Relaxed structures: Hf3Zr2S6Se4

Hydrostatic pressure was applied to Hf3Zr2S6Se4. The atoms and the lattice relaxed at each pressure.

Hf3Zr2S6Se4 (P3m1), relaxed in HSE06+D3(BJ) (our DFT code):
{"group": "P3m1", "cell": {"a": 3.65, "c": 28.941}, "sites": [["Hf", "1a", 0, 0, 0.1998], ["Hf", "1a", 0, 0, 0.7955], ["Hf", "1a", 0, 0, 0.9981], ["S", "1b", "1/3", "2/3", 0.0472], ["S", "1b", "1/3", "2/3", 0.6512], ["S", "1c", "2/3", "1/3", 0.3512], ["S", "1c", "2/3", "1/3", 0.5522], ["S", "1c", "2/3", "1/3", 0.7472], ["S", "1c", "2/3", "1/3", 0.9491], ["Se", "1b", "1/3", "2/3", 0.2548], ["Se", "1b", "1/3", "2/3", 0.4562], ["Se", "1b", "1/3", "2/3", 0.8512], ["Se", "1c", "2/3", "1/3", 0.1448], ["Zr", "1a", 0, 0, 0.3999], ["Zr", "1a", 0, 0, 0.6017]]}

Hf3Zr2S6Se4 (P3m1), relaxed in rev-vdW-DF2 (CP2K):
{"group": "P3m1", "cell": {"a": 3.687, "c": 29.811}, "sites": [["Hf", "1a", 0, 0, 0.1989], ["Hf", "1a", 0, 0, 0.7956], ["Hf", "1a", 0, 0, 0.9977], ["S", "1b", "1/3", "2/3", 0.0454], ["S", "1b", "1/3", "2/3", 0.6518], ["S", "1c", "2/3", "1/3", 0.3517], ["S", "1c", "2/3", "1/3", 0.5541], ["S", "1c", "2/3", "1/3", 0.7487], ["S", "1c", "2/3", "1/3", 0.95], ["Se", "1b", "1/3", "2/3", 0.2528], ["Se", "1b", "1/3", "2/3", 0.4555], ["Se", "1b", "1/3", "2/3", 0.8502], ["Se", "1c", "2/3", "1/3", 0.145], ["Zr", "1a", 0, 0, 0.3996], ["Zr", "1a", 0, 0, 0.603]]}

Hf3Zr2S6Se4 (P3m1), at 0.5 GPa, relaxed in r2SCAN+D3(BJ) (our DFT code):
{"group": "P3m1", "cell": {"a": 3.687, "c": 29.644}, "sites": [["Hf", "1a", 0, 0, 0.1994], ["Hf", "1a", 0, 0, 0.7956], ["Hf", "1a", 0, 0, 0.998], ["S", "1b", "1/3", "2/3", 0.0455], ["S", "1b", "1/3", "2/3", 0.6505], ["S", "1c", "2/3", "1/3", 0.3524], ["S", "1c", "2/3", "1/3", 0.5539], ["S", "1c", "2/3", "1/3", 0.749], ["S", "1c", "2/3", "1/3", 0.9505], ["Se", "1b", "1/3", "2/3", 0.2527], ["Se", "1b", "1/3", "2/3", 0.4548], ["Se", "1b", "1/3", "2/3", 0.8497], ["Se", "1c", "2/3", "1/3", 0.1461], ["Zr", "1a", 0, 0, 0.3998], ["Zr", "1a", 0, 0, 0.6022]]}

Hf3Zr2S6Se4 (P3m1), at 0.5 GPa, relaxed in rVV10 (our DFT code):
{"group": "P3m1", "cell": {"a": 3.724, "c": 29.633}, "sites": [["Hf", "1a", 0, 0, 0.1992], ["Hf", "1a", 0, 0, 0.7954], ["Hf", "1a", 0, 0, 0.9978], ["S", "1b", "1/3", "2/3", 0.0459], ["S", "1b", "1/3", "2/3", 0.6513], ["S", "1c", "2/3", "1/3", 0.3519], ["S", "1c", "2/3", "1/3", 0.5536], ["S", "1c", "2/3", "1/3", 0.7482], ["S", "1c", "2/3", "1/3", 0.9496], ["Se", "1b", "1/3", "2/3", 0.2536], ["Se", "1b", "1/3", "2/3", 0.4559], ["Se", "1b", "1/3", "2/3", 0.8507], ["Se", "1c", "2/3", "1/3", 0.1447], ["Zr", "1a", 0, 0, 0.3997], ["Zr", "1a", 0, 0, 0.6025]]}

Hf3Zr2S6Se4 (P3m1), at 0.5 GPa, relaxed in HSE06+D3(BJ) (our DFT code):
{"group": "P3m1", "cell": {"a": 3.641, "c": 28.732}, "sites": [["Hf", "1a", 0, 0, 0.1997], ["Hf", "1a", 0, 0, 0.7955], ["Hf", "1a", 0, 0, 0.9981], ["S", "1b", "1/3", "2/3", 0.0476], ["S", "1b", "1/3", "2/3", 0.6517], ["S", "1c", "2/3", "1/3", 0.3508], ["S", "1c", "2/3", "1/3", 0.5519], ["S", "1c", "2/3", "1/3", 0.7468], ["S", "1c", "2/3", "1/3", 0.9486], ["Se", "1b", "1/3", "2/3", 0.2552], ["Se", "1b", "1/3", "2/3", 0.4566], ["Se", "1b", "1/3", "2/3", 0.8516], ["Se", "1c", "2/3", "1/3", 0.1443], ["Zr", "1a", 0, 0, 0.3999], ["Zr", "1a", 0, 0, 0.6018]]}

Hf3Zr2S6Se4 (P3m1), at 0.5 GPa, relaxed in rev-vdW-DF2 (CP2K):
{"group": "P3m1", "cell": {"a": 3.678, "c": 29.533}, "sites": [["Hf", "1a", 0, 0, 0.1985], ["Hf", "1a", 0, 0, 0.7956], ["Hf", "1a", 0, 0, 0.9977], ["S", "1b", "1/3", "2/3", 0.0459], ["S", "1b", "1/3", "2/3", 0.6525], ["S", "1c", "2/3", "1/3", 0.3513], ["S", "1c", "2/3", "1/3", 0.5538], ["S", "1c", "2/3", "1/3", 0.7483], ["S", "1c", "2/3", "1/3", 0.9495], ["Se", "1b", "1/3", "2/3", 0.253], ["Se", "1b", "1/3", "2/3", 0.4561], ["Se", "1b", "1/3", "2/3", 0.8508], ["Se", "1c", "2/3", "1/3", 0.1441], ["Zr", "1a", 0, 0, 0.3997], ["Zr", "1a", 0, 0, 0.6032]]}

Hf3Zr2S6Se4 (P3m1), at 1 GPa, relaxed in r2SCAN+D3(BJ) (our DFT code):
{"group": "P3m1", "cell": {"a": 3.678, "c": 29.374}, "sites": [["Hf", "1a", 0, 0, 0.1993], ["Hf", "1a", 0, 0, 0.7956], ["Hf", "1a", 0, 0, 0.9979], ["S", "1b", "1/3", "2/3", 0.0459], ["S", "1b", "1/3", "2/3", 0.651], ["S", "1c", "2/3", "1/3", 0.3519], ["S", "1c", "2/3", "1/3", 0.5535], ["S", "1c", "2/3", "1/3", 0.7485], ["S", "1c", "2/3", "1/3", 0.95], ["Se", "1b", "1/3", "2/3", 0.2532], ["Se", "1b", "1/3", "2/3", 0.4553], ["Se", "1b", "1/3", "2/3", 0.8502], ["Se", "1c", "2/3", "1/3", 0.1455], ["Zr", "1a", 0, 0, 0.3998], ["Zr", "1a", 0, 0, 0.6023]]}

Hf3Zr2S6Se4 (P3m1), at 1 GPa, relaxed in rVV10 (our DFT code):
{"group": "P3m1", "cell": {"a": 3.715, "c": 29.399}, "sites": [["Hf", "1a", 0, 0, 0.1991], ["Hf", "1a", 0, 0, 0.7954], ["Hf", "1a", 0, 0, 0.9977], ["S", "1b", "1/3", "2/3", 0.0464], ["S", "1b", "1/3", "2/3", 0.6518], ["S", "1c", "2/3", "1/3", 0.3514], ["S", "1c", "2/3", "1/3", 0.5532], ["S", "1c", "2/3", "1/3", 0.7478], ["S", "1c", "2/3", "1/3", 0.9492], ["Se", "1b", "1/3", "2/3", 0.2541], ["Se", "1b", "1/3", "2/3", 0.4564], ["Se", "1b", "1/3", "2/3", 0.8511], ["Se", "1c", "2/3", "1/3", 0.1443], ["Zr", "1a", 0, 0, 0.3997], ["Zr", "1a", 0, 0, 0.6025]]}

Hf3Zr2S6Se4 (P3m1), at 1 GPa, relaxed in HSE06+D3(BJ) (our DFT code):
{"group": "P3m1", "cell": {"a": 3.633, "c": 28.549}, "sites": [["Hf", "1a", 0, 0, 0.1997], ["Hf", "1a", 0, 0, 0.7955], ["Hf", "1a", 0, 0, 0.9981], ["S", "1b", "1/3", "2/3", 0.0479], ["S", "1b", "1/3", "2/3", 0.6521], ["S", "1c", "2/3", "1/3", 0.3504], ["S", "1c", "2/3", "1/3", 0.5516], ["S", "1c", "2/3", "1/3", 0.7464], ["S", "1c", "2/3", "1/3", 0.9482], ["Se", "1b", "1/3", "2/3", 0.2555], ["Se", "1b", "1/3", "2/3", 0.457], ["Se", "1b", "1/3", "2/3", 0.852], ["Se", "1c", "2/3", "1/3", 0.1438], ["Zr", "1a", 0, 0, 0.3999], ["Zr", "1a", 0, 0, 0.6019]]}

Hf3Zr2S6Se4 (P3m1), at 1 GPa, relaxed in rev-vdW-DF2 (CP2K):
{"group": "P3m1", "cell": {"a": 3.67, "c": 29.293}, "sites": [["Hf", "1a", 0, 0, 0.1984], ["Hf", "1a", 0, 0, 0.7958], ["Hf", "1a", 0, 0, 0.9976], ["S", "1b", "1/3", "2/3", 0.0463], ["S", "1b", "1/3", "2/3", 0.653], ["S", "1c", "2/3", "1/3", 0.3508], ["S", "1c", "2/3", "1/3", 0.5533], ["S", "1c", "2/3", "1/3", 0.748], ["S", "1c", "2/3", "1/3", 0.949], ["Se", "1b", "1/3", "2/3", 0.2534], ["Se", "1b", "1/3", "2/3", 0.4566], ["Se", "1b", "1/3", "2/3", 0.8514], ["Se", "1c", "2/3", "1/3", 0.1435], ["Zr", "1a", 0, 0, 0.3997], ["Zr", "1a", 0, 0, 0.6032]]}

Hf3Zr2S6Se4 (P3m1), at 2 GPa, relaxed in r2SCAN+D3(BJ) (our DFT code):
{"group": "P3m1", "cell": {"a": 3.663, "c": 28.947}, "sites": [["Hf", "1a", 0, 0, 0.1992], ["Hf", "1a", 0, 0, 0.7957], ["Hf", "1a", 0, 0, 0.9979], ["S", "1b", "1/3", "2/3", 0.0467], ["S", "1b", "1/3", "2/3", 0.6519], ["S", "1c", "2/3", "1/3", 0.3511], ["S", "1c", "2/3", "1/3", 0.5527], ["S", "1c", "2/3", "1/3", 0.7477], ["S", "1c", "2/3", "1/3", 0.9491], ["Se", "1b", "1/3", "2/3", 0.2539], ["Se", "1b", "1/3", "2/3", 0.4562], ["Se", "1b", "1/3", "2/3", 0.8511], ["Se", "1c", "2/3", "1/3", 0.1446], ["Zr", "1a", 0, 0, 0.3998], ["Zr", "1a", 0, 0, 0.6024]]}

Hf3Zr2S6Se4 (P3m1), at 2 GPa, relaxed in rVV10 (our DFT code):
{"group": "P3m1", "cell": {"a": 3.698, "c": 29.023}, "sites": [["Hf", "1a", 0, 0, 0.1991], ["Hf", "1a", 0, 0, 0.7954], ["Hf", "1a", 0, 0, 0.9977], ["S", "1b", "1/3", "2/3", 0.047], ["S", "1b", "1/3", "2/3", 0.6526], ["S", "1c", "2/3", "1/3", 0.3507], ["S", "1c", "2/3", "1/3", 0.5525], ["S", "1c", "2/3", "1/3", 0.747], ["S", "1c", "2/3", "1/3", 0.9484], ["Se", "1b", "1/3", "2/3", 0.2548], ["Se", "1b", "1/3", "2/3", 0.4571], ["Se", "1b", "1/3", "2/3", 0.8519], ["Se", "1c", "2/3", "1/3", 0.1434], ["Zr", "1a", 0, 0, 0.3997], ["Zr", "1a", 0, 0, 0.6026]]}

Hf3Zr2S6Se4 (P3m1), at 2 GPa, relaxed in HSE06+D3(BJ) (our DFT code):
{"group": "P3m1", "cell": {"a": 3.618, "c": 28.243}, "sites": [["Hf", "1a", 0, 0, 0.1996], ["Hf", "1a", 0, 0, 0.7955], ["Hf", "1a", 0, 0, 0.998], ["S", "1b", "1/3", "2/3", 0.0485], ["S", "1b", "1/3", "2/3", 0.6528], ["S", "1c", "2/3", "1/3", 0.3498], ["S", "1c", "2/3", "1/3", 0.551], ["S", "1c", "2/3", "1/3", 0.7458], ["S", "1c", "2/3", "1/3", 0.9475], ["Se", "1b", "1/3", "2/3", 0.2561], ["Se", "1b", "1/3", "2/3", 0.4577], ["Se", "1b", "1/3", "2/3", 0.8527], ["Se", "1c", "2/3", "1/3", 0.1431], ["Zr", "1a", 0, 0, 0.3999], ["Zr", "1a", 0, 0, 0.6019]]}

Hf3Zr2S6Se4 (P3m1), at 2 GPa, relaxed in rev-vdW-DF2 (CP2K):
{"group": "P3m1", "cell": {"a": 3.654, "c": 28.916}, "sites": [["Hf", "1a", 0, 0, 0.1986], ["Hf", "1a", 0, 0, 0.7957], ["Hf", "1a", 0, 0, 0.9977], ["S", "1b", "1/3", "2/3", 0.0471], ["S", "1b", "1/3", "2/3", 0.6536], ["S", "1c", "2/3", "1/3", 0.3499], ["S", "1c", "2/3", "1/3", 0.5524], ["S", "1c", "2/3", "1/3", 0.7472], ["S", "1c", "2/3", "1/3", 0.9483], ["Se", "1b", "1/3", "2/3", 0.2544], ["Se", "1b", "1/3", "2/3", 0.4574], ["Se", "1b", "1/3", "2/3", 0.8521], ["Se", "1c", "2/3", "1/3", 0.1429], ["Zr", "1a", 0, 0, 0.3997], ["Zr", "1a", 0, 0, 0.6031]]}
